Relaxed structures: Mg2Hg3Te5

Shear strain was applied to Mg2Hg3Te5 between [100] and [010]. The strain is the decrease of the right angle between them, in hundredths of a radian. Indices refer to the conventional cell of the ordered crystal (Imm2). On the cubic axes of the simpler crystal in which Mg and Hg aren't told apart, [010] is of the type <110> and [100] is of the type <110>. Only the atoms relaxed in the strained cells.

Mg2Hg3Te5 (Imm2), +0.75% shear strain between [100] and [010], relaxed in PBEsol (VASP):
{"group": "C2", "cell": {"a": 23.396, "b": 6.438, "c": 4.612, "beta": 100.94}, "sites": [["Hg", "2a", 0, 0.4997, 0], ["Hg", "4c", 0.1997, 0.5004, 0.2008], ["Mg", "4c", 0.0997, 0.0013, 0.5996], ["Te", "2b", 0, 0.7537, 0.5], ["Te", "4c", 0.0999, 0.2442, 0.0998], ["Te", "4c", 0.1992, 0.7525, 0.7]]}

Mg2Hg3Te5 (Imm2), +1.5% shear strain between [100] and [010], relaxed in PBEsol (VASP):
{"group": "C2", "cell": {"a": 23.363, "b": 6.438, "c": 4.612, "beta": 100.53}, "sites": [["Hg", "2a", 0, 0.4998, 0], ["Hg", "4c", 0.1998, 0.5003, 0.2012], ["Mg", "4c", 0.0997, 0.0013, 0.5996], ["Te", "2b", 0, 0.7537, 0.5], ["Te", "4c", 0.0999, 0.2442, 0.0998], ["Te", "4c", 0.1992, 0.7524, 0.7004]]}

Mg2Hg3Te5 (Imm2), +2.25% shear strain between [100] and [010], relaxed in PBEsol (VASP):
{"group": "C2", "cell": {"a": 23.329, "b": 6.438, "c": 4.613, "beta": 100.11}, "sites": [["Hg", "2a", 0, 0.4998, 0], ["Hg", "4c", 0.1998, 0.5003, 0.202], ["Mg", "4c", 0.0997, 0.0013, 0.5996], ["Te", "2b", 0, 0.7537, 0.5], ["Te", "4c", 0.0999, 0.2442, 0.0999], ["Te", "4c", 0.1992, 0.7524, 0.701]]}
